Relaxed structures: Cr2ZrTiN4

A uniaxial stress strained Cr2ZrTiN4 along [010]. Positive strain is tensile. Indices refer to the conventional cell of the ordered crystal (Pmm2). The atoms and the rest of the lattice relaxed, so that the only stress is the imposed one.

Cr2ZrTiN4 (Pmm2), +0.5% uniaxial strain along [010], spin-polarized, relaxed in PBEsol (VASP):
{"group": "Pmm2", "cell": {"a": 3.047, "b": 4.293, "c": 5.865}, "sites": [["Cr", "1b", 0, 0.5, 0.9959], ["Cr", "1c", 0.5, 0, 0.7394], ["N", "1a", 0, 0, 0.509], ["N", "1a", 0, 0, 0.9699], ["N", "1d", 0.5, 0.5, 0.257], ["N", "1d", 0.5, 0.5, 0.7679], ["Ti", "1b", 0, 0.5, 0.5239], ["Zr", "1c", 0.5, 0, 0.2371]]}

Cr2ZrTiN4 (Pmm2), +1% uniaxial strain along [010], spin-polarized, relaxed in PBEsol (VASP):
{"group": "Pmm2", "cell": {"a": 3.045, "b": 4.315, "c": 5.861}, "sites": [["Cr", "1b", 0, 0.5, 0.9959], ["Cr", "1c", 0.5, 0, 0.7396], ["N", "1a", 0, 0, 0.5092], ["N", "1a", 0, 0, 0.9702], ["N", "1d", 0.5, 0.5, 0.2566], ["N", "1d", 0.5, 0.5, 0.7676], ["Ti", "1b", 0, 0.5, 0.5235], ["Zr", "1c", 0.5, 0, 0.2375]]}

Cr2ZrTiN4 (Pmm2), +1.5% uniaxial strain along [010], spin-polarized, relaxed in PBEsol (VASP):
{"group": "Pmm2", "cell": {"a": 3.042, "b": 4.336, "c": 5.857}, "sites": [["Cr", "1b", 0, 0.5, 0.9959], ["Cr", "1c", 0.5, 0, 0.7399], ["N", "1a", 0, 0, 0.5094], ["N", "1a", 0, 0, 0.9704], ["N", "1d", 0.5, 0.5, 0.2563], ["N", "1d", 0.5, 0.5, 0.7673], ["Ti", "1b", 0, 0.5, 0.5231], ["Zr", "1c", 0.5, 0, 0.2378]]}

Cr2ZrTiN4 (Pmm2), +1.5% uniaxial strain along [010], other dimensions held, spin-polarized, relaxed in PBEsol (VASP):
{"group": "Pmm2", "cell": {"a": 3.05, "b": 4.336, "c": 5.87}, "sites": [["Cr", "1b", 0, 0.5, 0.9953], ["Cr", "1c", 0.5, 0, 0.7399], ["N", "1a", 0, 0, 0.5094], ["N", "1a", 0, 0, 0.9707], ["N", "1d", 0.5, 0.5, 0.2563], ["N", "1d", 0.5, 0.5, 0.7672], ["Ti", "1b", 0, 0.5, 0.5233], ["Zr", "1c", 0.5, 0, 0.2379]]}
